Relaxed structures: ZnCNi3

Superlattices of ZnCNi3 and ZnCCo3 were built with (111) interfaces. Each has n planes of Ni and then n of Co, and n was varied. Each stands free: its atoms and lattice relaxed, so the two kinds of layer share one in-plane lattice. The two pure crystals are given unstrained, in the same structure.

Zn2C2Co3Ni3 (R-3m), 2 + 2 superlattice, spin-polarized, relaxed in PBE (VASP):
{"group": "R-3m", "cell": {"a": 5.309, "c": 25.923}, "sites": [["C", "3a", 0, 0, 0], ["C", "3b", 0, 0, 0.5], ["C", "6c", 0, 0, 0.2488], ["Co", "18h", 0.0022, 0.5011, 0.8745], ["Ni", "18h", 0.0023, 0.5011, 0.6246], ["Zn", "6c", 0, 0, 0.1258], ["Zn", "6c", 0, 0, 0.3764]]}
